Cd3MgS3Te (P3m1)

Cd3MgS3Te was modelled from Cd3ZnS3Te (P3m1; itself made from CdS by substitution) by replacing Zn by Mg.

The geometry is from r2SCAN (our DFT code, 500 eV cutoff) under symmetry constraints. Single-point runs followed with the hybrid HSE06 (VASP). Values from PBEsol (our DFT code) and the machine-learned potential PET-OMAD-S follow a separate relaxation.

Computing times, on virtual CPUs of a shared AMD EPYC server
Method | k-points | One run
r2SCAN (our DFT code) | 7×7×2 | 44 s on 1 CPU
PBEsol (our DFT code) | 7×7×2 | 23 s on 1 CPU
TPSS (VASP) | 7×7×2 | not given
SCAN+rVV10 (VASP) | 7×7×2 | not given
HSE06 (VASP) | 4×4×1 | not given
HISS (our DFT code) | 5×5×2 | 53 s on 2 CPUs
PET-OMAD-S | n/a | 1.1 s on 1 CPU
One run is the wall time to compute the 8-atom cell from scratch, at fixed geometry with those k-points, plus any analysis of its bands, orbitals and charges, which differs between methods. Semilocal runs correct the energies, forces and stresses of HISS (our DFT code) for a coarse k-mesh, and a single run's time leaves them out.

Spin-orbit coupling is left out of the properties listed below, though the crystal holds Te. The formation energy's elemental references include the S8 molecule.

The crystal is trigonal (P3m1). Its primitive cell in fractional coordinates:
a, b, c = 4.244, 4.244, 13.82 Å; α, β, γ = 90°, 90°, 120°
S 0.6667 0.3333 0.424
S 0.3333 0.6667 0.1832
S 0.6667 0.3333 0.9599
Mg 0.3333 0.6667 0.0058
Cd 0.6667 0.3333 0.2391
Cd 0.6667 0.3333 0.7764
Cd 0.3333 0.6667 0.4801
Te 0.3333 0.6667 0.6854

Mg has 4 S at 2.45 to 2.53 Å.

Band gap (eV): r2SCAN gives 0.62, HSE06 gives 1.02, PBEsol gives 0.13
Formation energy (eV/atom): r2SCAN gives −0.925, PBEsol gives −0.733, PET-OMAD-S gives −0.728
Volume per atom (Å³): r2SCAN gives 26.95, PBEsol gives 26.30, PET-OMAD-S gives 26.34
Bulk modulus (GPa): PBEsol gives 53, PET-OMAD-S gives 52
Harmonic-mean electron mass (m_e): r2SCAN gives 0.161
Harmonic-mean hole mass (m_e): r2SCAN gives 0.34

In r2SCAN the gap is direct; the valence edge is mainly Te p; the conduction edge is mainly Cd s and S s. The hybrid HISS in our DFT code disagrees on the band gap, giving 1.38 eV.

At 0 K, r2SCAN finds no imaginary vibration at the zone centre.